Relaxed structures: Sc3InAl3N7

In Sc3InAl3N7, one Sc atom in 9 (site 3 of 3) was replaced by Mg, Zr or Pb. All runs used one cell of 42 atoms, in which the atoms and the lattice relaxed.

Sc3InAl3N7 (Cm), relaxed in r2SCAN+rVV10:
{"group": "Cm", "cell": {"a": 9.595, "b": 4.406, "c": 6.849, "beta": 97.68}, "sites": [["Al", "2a", 0.0011, 0, 0.0073], ["Al", "2a", 0.2153, 0.5, 0.1428], ["Al", "2a", 0.4277, 0, 0.2794], ["In", "2a", 0.0729, 0.5, 0.7182], ["N", "2a", 0.0089, 0.5, 0.0242], ["N", "2a", 0.0685, 0, 0.731], ["N", "2a", 0.1357, 0.5, 0.407], ["N", "2a", 0.2143, 0, 0.1416], ["N", "2a", 0.2985, 0.5, 0.8773], ["N", "2a", 0.3529, 0, 0.5532], ["N", "2a", 0.4212, 0.5, 0.2695], ["Sc", "2a", 0.1384, 0, 0.4172], ["Sc", "2a", 0.29, 0, 0.8677], ["Sc", "2a", 0.3547, 0.5, 0.5637]]}

Mg substituting for Sc (site 3 of 3) in Sc3InAl3N7 (Cm), 1 in 9, relaxed in r2SCAN:
42
Lattice="3.8622 -2.2045 6.8055 -0.9326 4.4033 6.7849 -4.7952 -6.608 -0.0168" pbc="T T T"
Al 0.002 0.001 0.055
Al -2.863 -4.405 0.96
N -1.011 -0.003 1.807
Al -0.963 -2.168 1.905
N -3.874 -4.409 2.738
Sc 0.893 0 2.859
N -1.919 -2.216 3.748
N -1.936 -6.609 3.754
Sc -1.914 -4.401 3.814
Mg -1.912 -0.001 3.824
In 0.023 -2.194 4.871
In 0.022 2.192 4.867
N -0.019 -4.41 4.966
N -0.031 0.001 4.978
Sc -2.826 -6.61 5.874
Sc -2.81 -2.179 5.862
N -2.753 -4.404 5.954
N 2.046 -2.207 5.96
N -2.767 -0.002 5.994
Al -0.929 -4.407 6.843
Al -0.932 0.007 6.831
N -0.871 -2.216 6.945
N -0.872 -6.605 6.953
N -0.87 2.196 6.953
Al -3.796 -4.384 7.745
N -3.809 -2.222 7.741
N 0.993 -4.396 7.756
Al 1.007 -2.217 7.778
N 0.996 -0.009 7.758
N -1.939 -4.397 8.611
N -1.936 -0.016 8.616
Al -1.892 -2.204 8.68
Al 2.895 -0.034 8.706
N -0.032 -2.207 9.531
N -0.013 2.202 9.545
Sc 0.025 -4.381 9.634
Sc 0.025 -0.03 9.627
N 1.945 0.007 10.552
Sc 1.945 2.193 10.617
In -0.877 -2.206 11.651
N -0.95 -4.406 11.75
Sc 1.051 -0.027 12.663

Mg substituting for Sc (site 3 of 3) in Sc3InAl3N7 (Cm), 1 in 9, relaxed in PBEsol:
42
Lattice="3.851 -2.1953 6.7876 -0.9341 4.3877 6.7704 -4.786 -6.5837 -0.0151" pbc="T T T"
Al 0.013 -0.003 0.055
Al -2.856 -4.389 0.958
N -1.01 -0.001 1.808
Al -0.971 -2.169 1.901
N -3.867 -4.391 2.733
Sc 0.881 0 2.857
N -1.931 -2.213 3.747
N -1.951 -6.584 3.75
Sc -1.918 -4.385 3.809
Mg -1.916 -0.001 3.822
N -0.016 -4.394 4.947
In 0.022 -2.188 4.854
In 0.023 2.186 4.852
N -0.028 0.001 4.963
Sc -2.803 -2.172 5.845
Sc -2.819 -6.586 5.855
N -2.742 -4.387 5.936
N 2.046 -2.197 5.94
N -2.757 -0.001 5.979
Al -0.92 -4.393 6.827
Al -0.922 0.002 6.817
N -0.874 -6.575 6.934
N -0.871 -2.204 6.927
N -0.871 2.194 6.934
Al -3.79 -4.374 7.727
N 0.989 -4.378 7.736
N -3.803 -2.21 7.726
N 0.99 -0.002 7.739
Al 1.003 -2.208 7.756
N -1.938 -4.384 8.601
N -1.936 -0.009 8.607
Al -1.904 -2.196 8.663
Al 2.877 -0.025 8.686
N -0.04 -2.197 9.506
N -0.017 2.195 9.523
Sc 0.013 -4.363 9.617
Sc 0.013 -0.029 9.612
N 1.923 0.015 10.534
Sc 1.93 2.188 10.595
In -0.882 -2.197 11.62
N -0.95 -4.387 11.717
Sc 1.048 -0.025 12.628

Mg substituting for Sc (site 3 of 3) in Sc3InAl3N7 (Cm), 1 in 9, relaxed in r2SCAN+rVV10:
42
Lattice="3.8559 -2.1997 6.7942 -0.9312 4.3933 6.7736 -4.7877 -6.5935 -0.0164" pbc="T T T"
Al 0.005 0.001 0.056
Al -2.858 -4.395 0.958
N -1.011 -0.002 1.805
Al -0.964 -2.166 1.902
N -3.869 -4.398 2.735
Sc 0.888 0 2.857
N -1.935 -6.595 3.749
N -1.918 -2.21 3.744
Sc -1.913 -4.391 3.81
Mg -1.911 -0.001 3.819
In 0.024 -2.19 4.863
In 0.024 2.187 4.859
N -0.018 -4.4 4.956
N -0.03 0 4.968
Sc -2.803 -2.175 5.85
Sc -2.819 -6.596 5.862
N -2.747 -4.394 5.942
N 2.044 -2.202 5.949
N -2.76 -0.002 5.981
Al -0.925 -4.398 6.832
Al -0.927 0.006 6.82
N -0.87 -6.59 6.941
N -0.868 -2.211 6.933
N -0.868 2.193 6.94
Al -3.79 -4.377 7.732
N 0.991 -4.388 7.742
N -3.803 -2.216 7.729
N 0.993 -0.007 7.745
Al 1.006 -2.212 7.765
N -1.937 -4.389 8.597
N -1.934 -0.014 8.603
Al -1.893 -2.199 8.666
Al 2.888 -0.033 8.692
N -0.034 -2.202 9.515
N -0.015 2.197 9.53
Sc 0.022 -4.372 9.621
Sc 0.022 -0.03 9.614
N 1.94 0.006 10.536
Sc 1.94 2.188 10.601
In -0.875 -2.201 11.631
N -0.948 -4.396 11.73
Sc 1.052 -0.027 12.639

Zr substituting for Sc (site 3 of 3) in Sc3InAl3N7 (Cm), 1 in 9, relaxed in r2SCAN:
42
Lattice="3.8699 -2.2134 6.8204 -0.9418 4.4244 6.805 -4.8116 -6.6378 -0.0139" pbc="T T T"
Al 0.003 0.012 0.052
Al -2.875 -4.42 0.967
N -1.013 -0.009 1.824
Al -0.95 -2.24 1.888
Sc -3.845 -6.638 2.82
N -3.895 -4.425 2.761
N -1.917 -6.638 3.747
N -1.916 -2.213 3.749
Sc -1.936 -4.426 3.838
Zr -1.943 -0.001 3.828
In -4.772 -4.411 4.885
In 0.04 -2.226 4.894
N -0.033 -4.427 4.989
N -0.035 -0.002 4.98
Sc -2.843 -6.636 5.899
Sc -2.846 -2.223 5.901
N -2.772 -4.429 5.976
N 2.039 -2.211 5.995
N -2.768 -0.001 5.956
Al -0.939 -4.412 6.858
Al -0.934 0.003 6.872
N -0.878 -6.653 6.974
N -0.875 -2.216 6.974
N -0.874 2.199 6.966
Al -3.814 -4.428 7.769
N 0.985 -4.438 7.781
N -3.824 -2.212 7.762
Al 0.993 -2.199 7.761
N 0.981 -0.01 7.778
N -1.956 -4.438 8.624
N -1.957 -0.001 8.621
Al -1.89 -6.599 8.698
Al -1.904 -2.207 8.704
Sc -0.011 -4.443 9.646
N -0.017 -2.213 9.586
N -0.024 2.21 9.577
Sc -0.012 0.017 9.652
N 1.954 -0.003 10.567
Sc 1.936 2.213 10.656
In -0.948 -2.212 11.711
N -0.976 -4.423 11.795
Sc 1.026 0.009 12.726

Zr substituting for Sc (site 3 of 3) in Sc3InAl3N7 (Cm), 1 in 9, relaxed in PBEsol:
42
Lattice="3.8567 -2.2034 6.799 -0.9439 4.4057 6.7871 -4.8008 -6.6093 -0.0111" pbc="T T T"
Al 0.016 0.002 0.051
Al -2.865 -4.406 0.964
N -1.009 -0.003 1.829
Al -0.96 -2.23 1.887
Sc -3.845 -6.61 2.82
N -3.888 -4.406 2.757
N -1.932 -6.609 3.745
N -1.93 -2.204 3.745
Sc -1.941 -4.408 3.831
Zr -1.948 0 3.824
In -4.763 -4.394 4.869
In 0.038 -2.216 4.875
N -0.032 -4.408 4.967
N -0.033 -0.002 4.959
Sc -2.834 -6.608 5.879
Sc -2.837 -2.215 5.88
N -2.758 0 5.937
N -2.76 -4.409 5.955
N 2.04 -2.201 5.971
Al -0.931 -4.401 6.839
Al -0.925 -0.004 6.854
N -0.875 2.198 6.945
N -0.878 -6.614 6.953
N -0.877 -2.199 6.951
Al -3.807 -4.411 7.749
N -3.82 -2.198 7.741
Al 0.989 -2.196 7.739
N 0.98 -4.41 7.759
N 0.976 -0.006 7.756
N -1.956 -4.41 8.611
N -1.957 0.002 8.608
Al -1.903 -6.58 8.678
Al -1.915 -2.203 8.684
Sc -0.024 -4.424 9.625
N -0.023 -2.203 9.561
Sc -0.025 0.017 9.63
N -0.03 2.202 9.552
N 1.927 -0.001 10.542
Sc 1.919 2.204 10.629
In -0.954 -2.203 11.674
N -0.977 -4.403 11.754
Sc 1.021 0.01 12.683

Zr substituting for Sc (site 3 of 3) in Sc3InAl3N7 (Cm), 1 in 9, relaxed in r2SCAN+rVV10:
42
Lattice="3.8627 -2.2096 6.8079 -0.9403 4.4154 6.7922 -4.8033 -6.6252 -0.0131" pbc="T T T"
Al -4.797 -6.599 0.039
Al -2.87 -4.402 0.966
N -1.012 -0.026 1.821
Al -0.952 -2.222 1.885
Sc -3.842 -6.625 2.819
N -3.89 -4.418 2.757
N -1.916 -6.626 3.743
N -1.915 -2.211 3.744
Sc -1.934 -4.418 3.832
Zr -1.941 -0.001 3.823
In -4.762 -4.402 4.876
In 0.041 -2.22 4.884
N -0.032 -4.419 4.979
N -0.034 -0.003 4.97
Sc -2.835 -6.623 5.887
Sc -2.839 -2.219 5.888
N -2.763 -0.003 5.945
N -2.765 -4.422 5.964
N 2.037 -2.209 5.981
Al -0.935 -4.388 6.846
Al -0.929 0.018 6.86
N -0.876 -6.657 6.962
N -0.873 -2.226 6.96
N -0.871 2.177 6.952
N -3.818 -2.222 7.748
Al 0.991 -2.185 7.747
Al -3.807 -4.408 7.755
N 0.983 -4.441 7.767
N 0.981 -0.023 7.765
N -1.953 -4.44 8.609
N -1.955 -0.014 8.606
Al -1.892 -6.576 8.682
Al -1.904 -2.191 8.689
Sc -0.015 -4.434 9.632
N -0.019 -2.21 9.569
Sc -0.015 0.017 9.637
N -0.025 2.205 9.56
N 1.949 -0.004 10.548
Sc 1.931 2.208 10.638
In -0.946 -2.207 11.689
N -0.974 -4.415 11.772
Sc 1.026 0.01 12.7

Pb substituting for Sc (site 3 of 3) in Sc3InAl3N7 (Cm), 1 in 9, spin-polarized, relaxed in r2SCAN (doubtful: the cells may differ in a second way, such as a distortion that only some of them made, so their differences needn't come from the stated change):
42
Lattice="3.8718 -2.2764 6.8387 -0.9273 4.5548 6.8162 -4.7927 -6.8267 -0.0257" pbc="T T T"
Al -2.894 -4.413 0.982
N -0.988 -0.237 1.697
Al -0.915 -2.225 1.878
Sc -3.855 -6.821 2.796
N -3.905 -4.576 2.755
N -1.899 -2.414 3.735
N -1.941 -6.826 3.762
Sc -1.915 -4.567 3.838
Pb -1.905 0.036 3.835
In -4.739 -4.503 4.895
In 0.048 -2.287 4.886
N 0.006 -4.578 4.98
N 0.046 -0.016 5.09
Sc -2.811 -6.803 5.92
Sc -2.82 -2.246 5.911
N -2.746 -4.565 5.98
N 2.045 -2.294 5.972
N -2.793 -0.028 6.12
Al -0.922 -8.944 6.838
Al -0.922 -4.399 6.862
N -0.859 -2.387 6.948
Al -0.925 0.099 6.895
N -0.866 -6.958 6.998
N -0.84 2.09 6.978
N 0.966 -4.665 7.779
Al -3.78 -4.429 7.771
N -3.78 -2.42 7.776
Al 1.01 -2.183 7.762
N 1.046 -0.157 7.833
N -1.927 -4.636 8.622
Al -1.875 -6.609 8.701
Al -1.909 -2.15 8.695
N -1.926 -0.096 8.665
N -0.114 -2.303 9.511
N -0.003 2.265 9.593
Sc 0.027 -4.518 9.656
Sc 0.032 0.02 9.663
N 1.986 0.164 10.602
Sc -2.846 -4.504 10.659
In -0.908 -2.249 11.723
N -0.924 -4.512 11.808
Sc 1.053 0.024 12.761

Pb substituting for Sc (site 3 of 3) in Sc3InAl3N7 (Cm), 1 in 9, spin-polarized, relaxed in PBEsol:
42
Lattice="3.8757 -2.2157 6.867 -0.9335 4.4407 6.8498 -4.8105 -6.6574 -0.0228" pbc="T T T"
Al -2.894 -4.401 0.993
N -0.997 -0.04 1.736
Al -0.948 -2.259 1.894
N -3.906 -4.444 2.763
Sc 0.922 -0.001 2.833
N -1.972 -6.657 3.779
N -1.927 -2.356 3.762
Sc -1.923 -4.469 3.856
Pb -1.933 0.007 3.879
In -4.749 -4.413 4.904
In 0.049 -2.243 4.91
N 0.007 -4.466 5
N 0.044 0.002 5.116
Sc -2.817 -6.654 5.949
Sc -2.82 -2.214 5.945
N -2.746 -4.435 5.999
N 2.059 -2.22 5.998
N -2.79 0 6.17
Al -0.923 -4.421 6.892
Al -5.724 -2.218 6.851
Al -0.912 0.007 6.938
N -0.873 -6.642 7.014
N -0.869 -2.235 6.975
N -0.858 2.205 6.998
Al -3.804 -4.425 7.81
N 0.991 -4.419 7.827
N -3.805 -2.268 7.815
Al 1 -2.229 7.802
N 1.01 0.003 7.848
Al -1.899 -6.562 8.74
N -1.945 -4.445 8.683
Al -1.935 -2.224 8.736
N -1.936 0.013 8.717
N -0.131 -2.218 9.543
N -0.025 2.228 9.64
Sc 0.007 -4.426 9.702
Sc 0.012 0.004 9.707
N 1.969 0.151 10.638
Sc -2.872 -4.398 10.706
In -0.927 -2.21 11.772
N -0.931 -4.403 11.854
Sc 1.053 0.005 12.815

Pb substituting for Sc (site 3 of 3) in Sc3InAl3N7 (Cm), 1 in 9, spin-polarized, relaxed in r2SCAN+rVV10 (doubtful: the cells may differ in a second way, such as a distortion that only some of them made, so their differences needn't come from the stated change):
42
Lattice="3.8668 -2.2633 6.8327 -0.9263 4.5285 6.8102 -4.7877 -6.788 -0.0253" pbc="T T T"
Al -2.888 -4.393 0.983
N -0.989 -0.222 1.7
Al -0.921 -2.222 1.876
N -3.902 -4.547 2.753
Sc 0.929 0.004 2.822
N -1.901 -2.399 3.737
N -1.941 -6.788 3.759
Sc -1.915 -4.544 3.836
Pb -1.906 0.033 3.835
In -4.732 -4.48 4.89
In 0.05 -2.275 4.881
N 0.007 -4.552 4.975
N 0.048 -0.014 5.082
Sc -2.804 -6.767 5.913
Sc -2.812 -2.236 5.903
N -2.74 -4.538 5.974
N 2.046 -2.279 5.966
N -2.787 -0.025 6.114
Al -0.914 -8.899 6.834
Al -0.917 -4.385 6.855
N -0.858 -2.364 6.941
Al -0.919 0.089 6.891
N -0.865 -6.909 6.99
N -0.839 2.088 6.969
N 0.967 -4.63 7.774
Al -3.78 -4.416 7.765
N -3.779 -2.396 7.769
Al 1.008 -2.179 7.757
N 1.041 -0.145 7.824
N -1.928 -4.604 8.616
Al -1.877 -6.577 8.694
Al -1.913 -2.156 8.687
N -1.926 -0.081 8.658
N -0.118 -2.288 9.502
N -0.006 2.253 9.585
Sc 0.024 -4.495 9.652
Sc 0.027 0.016 9.658
N 1.981 0.161 10.593
Sc -2.845 -4.478 10.651
In -0.905 -2.238 11.711
N -0.921 -4.487 11.795
Sc 1.058 0.021 12.747
